Relaxed structures: PbCd3Se2Te2

In PbCd3Se2Te2, a fraction x of the Cd atoms was replaced by Zn. Every composition used one cell of 8 atoms with 3 of these sites, and the atoms and the lattice relaxed.

PbCd3Se2Te2 (Cm), relaxed in LDA (GPAW):
{"group": "Cm", "cell": {"a": 15.722, "b": 4.371, "c": 7.429, "beta": 107.2}, "sites": [["Cd", "2a", 0.0077, 0.5, 0.8653], ["Cd", "2a", 0.248, 0.5, 0.3751], ["Cd", "2a", 0.2496, 0, 0.8909], ["Pb", "2a", 0.4692, 0.5, 0.3978], ["Se", "2a", 0.0778, 0, 0.7839], ["Se", "2a", 0.3029, 0.5, 0.0757], ["Te", "2a", 0.0636, 0.5, 0.2583], ["Te", "2a", 0.3295, 0, 0.6012]]}

PbCd3Se2Te2 (Cm), relaxed in OFR2 (VASP):
{"group": "Cm", "cell": {"a": 15.973, "b": 4.437, "c": 7.547, "beta": 107.21}, "sites": [["Cd", "2a", 0.0089, 0.5, 0.8655], ["Cd", "2a", 0.2471, 0.5, 0.3756], ["Cd", "2a", 0.2497, 0, 0.892], ["Pb", "2a", 0.4693, 0.5, 0.3967], ["Se", "2a", 0.0778, 0, 0.7811], ["Se", "2a", 0.3028, 0.5, 0.0775], ["Te", "2a", 0.0628, 0.5, 0.2584], ["Te", "2a", 0.3298, 0, 0.6015]]}

PbCd3Se2Te2 (Cm), relaxed in HISS (our DFT code):
{"group": "Cm", "cell": {"a": 16.299, "b": 4.444, "c": 7.683, "beta": 108.98}, "sites": [["Cd", "2a", 0.0099, 0.5, 0.8567], ["Cd", "2a", 0.2473, 0, 0.8979], ["Cd", "2a", 0.2508, 0.5, 0.3855], ["Pb", "2a", 0.4743, 0.5, 0.3823], ["Se", "2a", 0.0765, 0, 0.774], ["Se", "2a", 0.2974, 0.5, 0.0863], ["Te", "2a", 0.0653, 0.5, 0.2499], ["Te", "2a", 0.3267, 0, 0.6158]]}

PbCd3Se2Te2 (Cm), relaxed in rev-vdW-DF2 (CP2K):
{"group": "Cm", "cell": {"a": 16.374, "b": 4.512, "c": 7.696, "beta": 107.4}, "sites": [["Cd", "2a", 0.0085, 0.5, 0.8655], ["Cd", "2a", 0.2475, 0, 0.8926], ["Cd", "2a", 0.249, 0.5, 0.3761], ["Pb", "2a", 0.4708, 0.5, 0.3937], ["Se", "2a", 0.0767, 0, 0.7803], ["Se", "2a", 0.302, 0.5, 0.0771], ["Te", "2a", 0.065, 0.5, 0.2579], ["Te", "2a", 0.3288, 0, 0.6051]]}

PbZnCd2Se2Te2 (Cm), relaxed in LDA (GPAW):
{"group": "Cm", "cell": {"a": 15.596, "b": 4.227, "c": 7.342, "beta": 107.48}, "sites": [["Cd", "2a", 0.0113, 0.5, 0.8547], ["Cd", "2a", 0.248, 0.5, 0.3817], ["Pb", "2a", 0.4661, 0.5, 0.3938], ["Se", "2a", 0.0889, 0, 0.7728], ["Se", "2a", 0.2959, 0.5, 0.0677], ["Te", "2a", 0.062, 0.5, 0.2499], ["Te", "2a", 0.3265, 0, 0.6263], ["Zn", "2a", 0.2495, 0, 0.9013]]}

PbZnCd2Se2Te2 (Cm), relaxed in OFR2 (VASP):
{"group": "Cm", "cell": {"a": 15.837, "b": 4.285, "c": 7.455, "beta": 107.53}, "sites": [["Cd", "2a", 0.0127, 0.5, 0.8547], ["Cd", "2a", 0.2468, 0.5, 0.3821], ["Pb", "2a", 0.4661, 0.5, 0.393], ["Se", "2a", 0.0895, 0, 0.7702], ["Se", "2a", 0.2957, 0.5, 0.0694], ["Te", "2a", 0.0608, 0.5, 0.2496], ["Te", "2a", 0.3268, 0, 0.6269], ["Zn", "2a", 0.2498, 0, 0.9023]]}

PbZnCd2Se2Te2 (Cm), relaxed in r2SCAN (our DFT code):
{"group": "Cm", "cell": {"a": 16.065, "b": 4.328, "c": 7.561, "beta": 108.3}, "sites": [["Cd", "2a", 0.2508, 0, 0.6151], ["Cd", "2a", 0.4873, 0, 0.1476], ["Pb", "2a", 0.0312, 0, 0.613], ["Se", "2a", 0.2068, 0, 0.9291], ["Se", "2a", 0.4119, 0.5, 0.2293], ["Te", "2a", 0.1744, 0.5, 0.3686], ["Te", "2a", 0.4375, 0, 0.7524], ["Zn", "2a", 0.2519, 0.5, 0.0967]]}

PbZnCd2Se2Te2 (Cm), relaxed in HISS (our DFT code):
{"group": "Cm", "cell": {"a": 16.061, "b": 4.309, "c": 7.552, "beta": 108.61}, "sites": [["Cd", "2a", 0.012, 0.5, 0.8518], ["Cd", "2a", 0.2505, 0.5, 0.3864], ["Pb", "2a", 0.4706, 0.5, 0.3844], ["Se", "2a", 0.0867, 0, 0.7697], ["Se", "2a", 0.2926, 0.5, 0.0727], ["Te", "2a", 0.0636, 0.5, 0.2473], ["Te", "2a", 0.3252, 0, 0.6324], ["Zn", "2a", 0.2472, 0, 0.9036]]}

PbZnCd2Se2Te2 (Cm), relaxed in HSE06 (our DFT code):
{"group": "Cm", "cell": {"a": 16.15, "b": 4.338, "c": 7.588, "beta": 108.66}, "sites": [["Cd", "2a", 0.2496, 0, 0.6135], ["Cd", "2a", 0.4876, 0, 0.1478], ["Pb", "2a", 0.0296, 0, 0.6161], ["Se", "2a", 0.2074, 0, 0.9271], ["Se", "2a", 0.4136, 0.5, 0.2305], ["Te", "2a", 0.1747, 0.5, 0.3676], ["Te", "2a", 0.4364, 0, 0.7525], ["Zn", "2a", 0.2529, 0.5, 0.0966]]}

PbZnCd2Se2Te2 (Cm), relaxed in rev-vdW-DF2 (CP2K):
{"group": "Cm", "cell": {"a": 16.157, "b": 4.36, "c": 7.633, "beta": 107.38}, "sites": [["Cd", "2a", 0.012, 0.5, 0.8479], ["Cd", "2a", 0.2481, 0.5, 0.3881], ["Pb", "2a", 0.4682, 0.5, 0.3863], ["Se", "2a", 0.089, 0, 0.7655], ["Se", "2a", 0.2953, 0.5, 0.0747], ["Te", "2a", 0.0624, 0.5, 0.2415], ["Te", "2a", 0.3252, 0, 0.6326], ["Zn", "2a", 0.2481, 0, 0.9117]]}

PbZn2CdSe2Te2 (Cm), relaxed in OFR2 (VASP):
{"group": "Cm", "cell": {"a": 15.228, "b": 4.256, "c": 6.787, "beta": 98.75}, "sites": [["Cd", "2a", 0.2985, 0.5, 0.4245], ["Pb", "2a", 0.0347, 0, 0.2796], ["Se", "2a", 0.2156, 0, 0.5368], ["Se", "2a", 0.4597, 0.5, 0.6442], ["Te", "2a", 0.15, 0.5, 0.0228], ["Te", "2a", 0.3845, 0, 0.1234], ["Zn", "2a", 0.2252, 0, 0.8905], ["Zn", "2a", 0.4835, 0, 0.8299]]}

PbZn2CdSe2Te2 (Cm), relaxed in r2SCAN (our DFT code):
{"group": "Cm", "cell": {"a": 15.866, "b": 4.312, "c": 7.102, "beta": 105.48}, "sites": [["Cd", "2a", 0.2156, 0, 0.5294], ["Pb", "2a", 0.4735, 0.5, 0.7238], ["Se", "2a", 0.042, 0, 0.3837], ["Se", "2a", 0.2882, 0.5, 0.4368], ["Te", "2a", 0.1027, 0.5, 0.9256], ["Te", "2a", 0.34, 0, 0.9674], ["Zn", "2a", 0.0112, 0.5, 0.1892], ["Zn", "2a", 0.2751, 0.5, 0.0924]]}

PbZn2CdSe2Te2 (Cm), relaxed in HISS (our DFT code):
{"group": "Cm", "cell": {"a": 15.883, "b": 4.281, "c": 7.151, "beta": 105.3}, "sites": [["Cd", "2a", 0.2128, 0, 0.5044], ["Pb", "2a", 0.4762, 0.5, 0.73], ["Se", "2a", 0.0414, 0, 0.3894], ["Se", "2a", 0.29, 0.5, 0.4359], ["Te", "2a", 0.1022, 0.5, 0.9352], ["Te", "2a", 0.3415, 0, 0.9675], ["Zn", "2a", 0.0079, 0.5, 0.1937], ["Zn", "2a", 0.2762, 0.5, 0.0921]]}

PbZn3Se2Te2 (Cm), relaxed in OFR2 (VASP):
{"group": "Cm", "cell": {"a": 15.514, "b": 4.163, "c": 7.222, "beta": 109.05}, "sites": [["Pb", "2a", 0.4718, 0.5, 0.3859], ["Se", "2a", 0.0777, 0, 0.7929], ["Se", "2a", 0.2909, 0.5, 0.0718], ["Te", "2a", 0.0738, 0.5, 0.2494], ["Te", "2a", 0.3253, 0, 0.6169], ["Zn", "2a", 0.01, 0.5, 0.8596], ["Zn", "2a", 0.2432, 0, 0.8914], ["Zn", "2a", 0.2556, 0.5, 0.3803]]}

PbZn3Se2Te2 (Cm), relaxed in r2SCAN (our DFT code):
{"group": "Cm", "cell": {"a": 15.732, "b": 4.198, "c": 7.32, "beta": 109.5}, "sites": [["Pb", "2a", 0.4734, 0.5, 0.3804], ["Se", "2a", 0.0773, 0, 0.7889], ["Se", "2a", 0.2892, 0.5, 0.0758], ["Te", "2a", 0.0743, 0.5, 0.2454], ["Te", "2a", 0.3245, 0, 0.6212], ["Zn", "2a", 0.0109, 0.5, 0.8565], ["Zn", "2a", 0.2424, 0, 0.8959], ["Zn", "2a", 0.2563, 0.5, 0.3842]]}

PbZn3Se2Te2 (Cm), relaxed in HISS (our DFT code):
{"group": "Cm", "cell": {"a": 15.711, "b": 4.179, "c": 7.317, "beta": 109.37}, "sites": [["Pb", "2a", 0.474, 0.5, 0.3798], ["Se", "2a", 0.0772, 0, 0.786], ["Se", "2a", 0.2892, 0.5, 0.0778], ["Te", "2a", 0.0736, 0.5, 0.2447], ["Te", "2a", 0.3244, 0, 0.6216], ["Zn", "2a", 0.0112, 0.5, 0.8557], ["Zn", "2a", 0.2426, 0, 0.8973], ["Zn", "2a", 0.2562, 0.5, 0.3855]]}

PbZn3Se2Te2 (Cm), relaxed in HSE06 (our DFT code):
{"group": "Cm", "cell": {"a": 15.802, "b": 4.209, "c": 7.357, "beta": 109.44}, "sites": [["Pb", "2a", 0.4739, 0.5, 0.3793], ["Se", "2a", 0.0769, 0, 0.7859], ["Se", "2a", 0.2894, 0.5, 0.0779], ["Te", "2a", 0.0737, 0.5, 0.2447], ["Te", "2a", 0.3246, 0, 0.6218], ["Zn", "2a", 0.0112, 0.5, 0.8559], ["Zn", "2a", 0.2424, 0, 0.8973], ["Zn", "2a", 0.2562, 0.5, 0.3855]]}
